Hexagonal TaW5N6 from first principles

TaW5N6 was derived from NbW5N6 (P-6m2; itself made from WN by substitution) by replacing Nb by Ta.

Structure relaxed by PBE in the program VASP. Relaxed separately: the machine-learned potential SevenNet-l3i5.

Computing times, on virtual CPUs of a shared server
Method | k-points | One run
PBE (VASP) | 12×12×2 | 4.6 min on 1 CPU
revTPSS (VASP) | 12×12×2 | 7.3 min on 4 CPUs
SevenNet-l3i5 | n/a | 1.4 s on 1 CPU
One run is the wall time to compute the 12-atom cell from scratch, at fixed geometry with those k-points, plus any analysis of its bands, orbitals and charges, which differs between methods.

The density of states is a broadened average over interpolated bands, and can be 20% or more from the value at the Fermi level itself.

Formation energy (eV/atom): PBE gives −0.251, SevenNet-l3i5 gives −0.286
Volume per atom (Å³): PBE gives 10.47, SevenNet-l3i5 gives 10.41
Bulk modulus (GPa): SevenNet-l3i5 gives 365
Density of states within 0.4 eV of E_F (states/eV per atom): PBE gives 0.48

It has no band gap in PBE, and the states at the Fermi level are mainly W d. Local-orbital PBE in the program SIESTA disagrees on the formation energy, giving −0.465 eV/atom.

At 0 K, SevenNet-l3i5 finds it unstable, with imaginary vibration in a supercell of 48 atoms (down to 82i cm⁻¹).

data_TaW5N6
_symmetry_space_group_name_H-M 'P-6m2'
_symmetry_Int_Tables_number 187
_cell_length_a 2.889
_cell_length_b 2.889
_cell_length_c 17.385
_cell_angle_alpha 90
_cell_angle_beta 90
_cell_angle_gamma 120
loop_
_atom_site_label
_atom_site_fract_x
_atom_site_fract_y
_atom_site_fract_z
N1 0.6667 0.3333 0.2509
N2 0.6667 0.3333 0.0828
N3 0.6667 0.3333 0.4158
Ta1 0 0 0.5
W1 0 0 0.1662
W2 0 0 0
W3 0 0 0.3326